Relaxed structures: YZnIn6

One point defect at a time was put into YZnIn6: Y vacancy; Zn-on-Y antisite. The perfect cell has 32 atoms. Its lattice was held, and the atoms relaxed.

YZnIn6 (P4/mmm), relaxed in r2SCAN (our DFT code):
{"group": "P4/mmm", "cell": {"a": 6.673, "c": 4.329}, "sites": [["In", "2f", 0, 0.5, 0], ["In", "4k", 0.2646, 0.2646, 0.5], ["Y", "1a", 0, 0, 0], ["Zn", "1c", 0.5, 0.5, 0]]}

YZnIn6 (P4/mmm), relaxed in PBEsol (our DFT code):
{"group": "P4/mmm", "cell": {"a": 6.613, "c": 4.283}, "sites": [["In", "2f", 0, 0.5, 0], ["In", "4k", 0.2632, 0.2632, 0.5], ["Y", "1a", 0, 0, 0], ["Zn", "1c", 0.5, 0.5, 0]]}

YZnIn6 (P4/mmm), relaxed in LDA (SIESTA):
{"group": "P4/mmm", "cell": {"a": 6.529, "c": 4.235}, "sites": [["In", "2f", 0, 0.5, 0], ["In", "4k", 0.2631, 0.2631, 0.5], ["Y", "1a", 0, 0, 0], ["Zn", "1c", 0.5, 0.5, 0]]}

A neutral Y vacancy in YZnIn6 (P4/mmm), 32-atom cell, relaxed in r2SCAN (our DFT code):
{"group": "I4/mmm", "cell": {"a": 9.438, "c": 17.318}, "sites": [["In", "8f", 0.25, 0.25, 0.25], ["In", "8h", 0.2466, 0.2466, 0.5], ["In", "16n", 0, 0.2459, 0.117], ["In", "16n", 0, 0.2724, 0.3739], ["Y", "2b", 0, 0, 0.5], ["Y", "4e", 0, 0, 0.2546], ["Zn", "4c", 0, 0.5, 0], ["Zn", "4d", 0, 0.5, 0.25]]}

A neutral Y vacancy in YZnIn6 (P4/mmm), 32-atom cell, relaxed in PBEsol (our DFT code):
{"group": "I4/mmm", "cell": {"a": 9.352, "c": 17.133}, "sites": [["In", "8f", 0.25, 0.25, 0.25], ["In", "8h", 0.2464, 0.2464, 0.5], ["In", "16n", 0, 0.2456, 0.1174], ["In", "16n", 0, 0.2706, 0.3739], ["Y", "2b", 0, 0, 0.5], ["Y", "4e", 0, 0, 0.2544], ["Zn", "4c", 0, 0.5, 0], ["Zn", "4d", 0, 0.5, 0.25]]}

A neutral Y vacancy in YZnIn6 (P4/mmm), 32-atom cell, relaxed in LDA (SIESTA):
{"group": "I4/mmm", "cell": {"a": 9.233, "c": 16.938}, "sites": [["In", "8f", 0.25, 0.25, 0.25], ["In", "8h", 0.2467, 0.2467, 0.5], ["In", "16n", 0, 0.245, 0.1176], ["In", "16n", 0, 0.2711, 0.374], ["Y", "2b", 0, 0, 0.5], ["Y", "4e", 0, 0, 0.2548], ["Zn", "4c", 0, 0.5, 0], ["Zn", "4d", 0, 0.5, 0.25]]}

A neutral Zn-on-Y antisite in YZnIn6 (P4/mmm), 32-atom cell, relaxed in r2SCAN (our DFT code):
{"group": "I4/mmm", "cell": {"a": 9.438, "c": 17.318}, "sites": [["In", "8f", 0.25, 0.25, 0.25], ["In", "8h", 0.2463, 0.2463, 0.5], ["In", "16n", 0, 0.253, 0.1196], ["In", "16n", 0, 0.2695, 0.3734], ["Y", "2b", 0, 0, 0.5], ["Y", "4e", 0, 0, 0.2537], ["Zn", "2a", 0, 0, 0], ["Zn", "4c", 0, 0.5, 0], ["Zn", "4d", 0, 0.5, 0.25]]}

A neutral Zn-on-Y antisite in YZnIn6 (P4/mmm), 32-atom cell, relaxed in PBEsol (our DFT code):
{"group": "I4/mmm", "cell": {"a": 9.352, "c": 17.133}, "sites": [["In", "8f", 0.25, 0.25, 0.25], ["In", "8h", 0.2464, 0.2464, 0.5], ["In", "16n", 0, 0.2527, 0.12], ["In", "16n", 0, 0.2677, 0.3735], ["Y", "2b", 0, 0, 0.5], ["Y", "4e", 0, 0, 0.2536], ["Zn", "2a", 0, 0, 0], ["Zn", "4c", 0, 0.5, 0], ["Zn", "4d", 0, 0.5, 0.25]]}

A neutral Zn-on-Y antisite in YZnIn6 (P4/mmm), 32-atom cell, relaxed in LDA (SIESTA):
{"group": "I4/mmm", "cell": {"a": 9.233, "c": 16.938}, "sites": [["In", "8f", 0.25, 0.25, 0.25], ["In", "8h", 0.2468, 0.2468, 0.5], ["In", "16n", 0, 0.2525, 0.1204], ["In", "16n", 0, 0.2679, 0.3736], ["Y", "2b", 0, 0, 0.5], ["Y", "4e", 0, 0, 0.2538], ["Zn", "2a", 0, 0, 0], ["Zn", "4c", 0, 0.5, 0], ["Zn", "4d", 0, 0.5, 0.25]]}
